Computed properties of Al2RuFeO6 (R3)

Al2RuFeO6 was derived from Bi2RuFeO6 (R3; itself made from BiFeO3 by substitution) by replacing Bi by Al.

Structure relaxed by PBEsol in the program VASP. Also run on that structure: r2SCAN (VASP). Relaxed separately: the machine-learned potential MACE-MPA-0.

Computing times, on virtual CPUs of a shared server
Method | k-points | One run
PBEsol (VASP) | 7×7×7 | 4.6 min on 2 CPUs
r2SCAN (VASP) | 7×7×7 | 5.1 min on 8 CPUs
MACE-MPA-0 | n/a | under 1 s on 1 CPU
One run is the wall time to compute the 10-atom cell from scratch, at fixed geometry with those k-points, plus any analysis of its bands, orbitals and charges, which differs between methods.

The density of states is a broadened average over interpolated bands, and can be 20% or more from the value at the Fermi level itself. PBEsol often misses the gap of magnetic compounds like this one. The spins were started parallel, and another order may lie lower. A review of the runs doubts the density of states, as the average over energy may be far from the value at the Fermi level itself, and can even change the other way.

Spin moment per atom (μB): r2SCAN gives 0.41
Volume per atom (Å³): MACE-MPA-0 gives 9.82
Bulk modulus (GPa): MACE-MPA-0 gives 180
Density of states at E_F (states/eV per atom): r2SCAN gives 0.57

At 0 K, MACE-MPA-0 finds no imaginary vibration in a supercell of 80 atoms.

The crystal is trigonal (R3). Its primitive cell in extended XYZ format, in Å:
10
Lattice="0 2.8475 4.4426 -2.466 -1.4238 4.4426 2.466 -1.4238 4.4426" pbc="T T T"
O -0.974 -1.318 5.965
O -0.654 1.502 5.965
O 1.628 -0.184 5.965
O -1.515 0.107 8.184
O 0.85 1.258 8.184
O 0.665 -1.366 8.184
Fe 0 0 2.977
Ru 0 0 9.506
Al 0 0 6.838
Al 0 0 0.26